Relaxed structures: NbW

Films of NbW with (100) faces were cut to different thicknesses. Each has the bulk's composition, and bare surfaces. The in-plane lattice was held at the bulk's, and all atoms relaxed.

The (100) surface of NbW (Cmmm), 11.2 Å film, relaxed in PBEsol (GPAW):
14
Lattice="4.5365 0 0 0 4.524 0 0 0 22.5899" pbc="T T F"
Nb 2.268 0 6.526
W 0 2.262 6.744
W 0 0 8.068
Nb 2.268 2.262 8.062
Nb 2.268 0 9.692
W 0 2.262 9.72
W 0 0 11.295
Nb 2.268 2.262 11.295
Nb 2.268 0 12.897
W 0 2.262 12.87
W 0 0 14.521
Nb 2.268 2.262 14.528
W 0 2.262 15.846
Nb 2.268 0 16.064
